Relaxed structures: TaNi4Al5

Films of TaNi4Al5 with (110) faces were cut to different thicknesses. Each has the bulk's composition, and bare surfaces. Indices refer to the conventional cell of the ordered crystal (P4/mmm). The in-plane lattice was held at the bulk's, and all atoms relaxed.

TaNi4Al5 (P4/mmm), relaxed in PBEsol:
{"group": "P4/mmm", "cell": {"a": 2.845, "c": 15.592}, "sites": [["Al", "1d", 0.5, 0.5, 0.5], ["Al", "2h", 0.5, 0.5, 0.1298], ["Al", "2h", 0.5, 0.5, 0.3144], ["Ni", "2g", 0, 0, 0.2215], ["Ni", "2g", 0, 0, 0.4077], ["Ta", "1a", 0, 0, 0]]}

The (110) surface of TaNi4Al5 (P4/mmm), 4.0 Å film, relaxed in r2SCAN:
20
Lattice="15.5659 0 0 0 4.0343 0 0 0 15.0122" pbc="T T F"
Al 4.952 0 6.414
Al 7.783 0 6.429
Al 10.614 0 6.414
Al 2.127 0 6.505
Al 13.439 0 6.505
Ta 0 2.017 6.624
Ni 3.561 2.017 6.56
Ni 6.371 2.017 6.581
Ni 9.194 2.017 6.581
Ni 12.005 2.017 6.56
Ta 0 0 8.388
Ni 6.371 0 8.432
Ni 9.194 0 8.432
Ni 3.561 0 8.452
Ni 12.005 0 8.452
Al 2.127 2.017 8.507
Al 13.439 2.017 8.507
Al 4.952 2.017 8.598
Al 7.783 2.017 8.583
Al 10.614 2.017 8.598

The (110) surface of TaNi4Al5 (P4/mmm), 4.0 Å film, relaxed in PBEsol:
20
Lattice="15.5913 0 0 0 4.0235 0 0 0 15.0122" pbc="T T F"
Al 4.959 0 6.403
Al 7.796 0 6.414
Al 10.632 0 6.403
Al 2.117 0 6.5
Al 13.474 0 6.5
Ta 0 2.012 6.629
Ni 3.566 2.012 6.574
Ni 6.382 2.012 6.59
Ni 9.21 2.012 6.59
Ni 12.025 2.012 6.574
Ta 0 0 8.383
Ni 3.566 0 8.439
Ni 6.382 0 8.422
Ni 9.21 0 8.422
Ni 12.025 0 8.439
Al 2.117 2.012 8.512
Al 13.474 2.012 8.512
Al 4.959 2.012 8.609
Al 7.796 2.012 8.598
Al 10.632 2.012 8.609

The (110) surface of TaNi4Al5 (P4/mmm), 6.0 Å film, relaxed in r2SCAN:
30
Lattice="15.5659 0 0 0 4.0343 0 0 0 17.0244" pbc="T T F"
Al 4.906 0 6.398
Al 7.783 0 6.414
Al 10.66 0 6.398
Al 2.058 0 6.458
Al 13.508 0 6.458
Ta 0 2.017 6.574
Ni 3.49 2.017 6.6
Ni 6.349 2.017 6.605
Ni 9.217 2.017 6.605
Ni 12.075 2.017 6.6
Ta 0 0 8.512
Ni 3.494 0 8.512
Ni 6.345 0 8.512
Ni 9.221 0 8.512
Ni 12.072 0 8.512
Al 2.032 2.017 8.512
Al 4.905 2.017 8.512
Al 7.783 2.017 8.512
Al 10.661 2.017 8.512
Al 13.534 2.017 8.512
Ta 0 2.017 10.45
Ni 3.49 2.017 10.424
Ni 6.349 2.017 10.42
Ni 9.217 2.017 10.42
Ni 12.075 2.017 10.424
Al 2.058 0 10.566
Al 4.906 0 10.626
Al 7.783 0 10.61
Al 10.66 0 10.626
Al 13.508 0 10.566

The (110) surface of TaNi4Al5 (P4/mmm), 6.0 Å film, relaxed in PBEsol:
30
Lattice="15.5913 0 0 0 4.0235 0 0 0 17.0244" pbc="T T F"
Al 4.913 0 6.395
Al 7.796 0 6.406
Al 10.679 0 6.395
Al 2.053 0 6.461
Al 13.539 0 6.461
Ta 0 2.012 6.593
Ni 3.492 2.012 6.607
Ni 6.358 2.012 6.607
Ni 9.233 2.012 6.607
Ni 12.099 2.012 6.607
Ta 0 0 8.512
Ni 3.503 0 8.512
Ni 6.358 0 8.512
Ni 9.234 0 8.512
Ni 12.088 0 8.512
Al 2.032 2.012 8.512
Al 4.915 2.012 8.512
Al 7.796 2.012 8.512
Al 10.677 2.012 8.512
Al 13.559 2.012 8.512
Ta 0 2.012 10.431
Ni 3.492 2.012 10.417
Ni 6.358 2.012 10.417
Ni 9.233 2.012 10.417
Ni 12.099 2.012 10.417
Al 2.053 0 10.563
Al 4.913 0 10.629
Al 7.796 0 10.618
Al 10.679 0 10.629
Al 13.539 0 10.563

The (110) surface of TaNi4Al5 (P4/mmm), 8.0 Å film, relaxed in r2SCAN:
40
Lattice="15.5659 0 0 0 4.0343 0 0 0 19.0366" pbc="T T F"
Al 2.071 0 6.424
Al 4.91 0 6.422
Al 7.783 0 6.416
Al 10.656 0 6.422
Al 13.495 0 6.424
Ta 0 2.017 6.572
Ni 3.471 2.017 6.592
Ni 6.348 2.017 6.592
Ni 9.218 2.017 6.592
Ni 12.094 2.017 6.592
Ta 0 0 8.463
Ni 3.462 0 8.537
Ni 6.349 0 8.547
Ni 9.217 0 8.547
Ni 12.104 0 8.537
Al 2.028 2.017 8.498
Al 4.9 2.017 8.494
Al 7.783 2.017 8.491
Al 10.665 2.017 8.494
Al 13.537 2.017 8.498
Al 2.028 0 10.538
Al 4.9 0 10.543
Al 7.783 0 10.545
Al 10.665 0 10.543
Al 13.537 0 10.538
Ni 3.462 2.017 10.5
Ni 6.349 2.017 10.49
Ni 9.217 2.017 10.49
Ni 12.104 2.017 10.5
Ta 0 2.017 10.574
Ni 3.471 0 12.445
Ni 6.348 0 12.445
Ni 9.218 0 12.445
Ni 12.094 0 12.445
Ta 0 0 12.464
Al 2.071 2.017 12.612
Al 4.91 2.017 12.614
Al 7.783 2.017 12.621
Al 10.656 2.017 12.614
Al 13.495 2.017 12.612

The (110) surface of TaNi4Al5 (P4/mmm), 8.0 Å film, relaxed in PBEsol:
40
Lattice="15.5913 0 0 0 4.0235 0 0 0 19.0366" pbc="T T F"
Al 2.065 0 6.447
Al 4.921 0 6.414
Al 7.796 0 6.401
Al 10.671 0 6.414
Al 13.526 0 6.447
Ta 0 2.012 6.614
Ni 3.48 2.012 6.607
Ni 6.36 2.012 6.586
Ni 9.231 2.012 6.586
Ni 12.112 2.012 6.607
Ta 0 0 8.482
Ni 3.489 0 8.539
Ni 6.37 0 8.541
Ni 9.221 0 8.541
Ni 12.103 0 8.539
Al 2.037 2.012 8.511
Al 4.924 2.012 8.497
Al 7.796 2.012 8.489
Al 10.668 2.012 8.497
Al 13.554 2.012 8.511
Al 2.037 0 10.525
Al 4.924 0 10.54
Al 7.796 0 10.547
Al 10.668 0 10.54
Al 13.554 0 10.525
Ni 3.489 2.012 10.498
Ni 6.37 2.012 10.496
Ni 9.221 2.012 10.496
Ni 12.103 2.012 10.498
Ta 0 2.012 10.554
Ta 0 0 12.422
Ni 3.48 0 12.429
Ni 12.112 0 12.429
Ni 6.36 0 12.451
Ni 9.231 0 12.451
Al 2.065 2.012 12.589
Al 4.921 2.012 12.622
Al 7.796 2.012 12.636
Al 10.671 2.012 12.622
Al 13.526 2.012 12.589
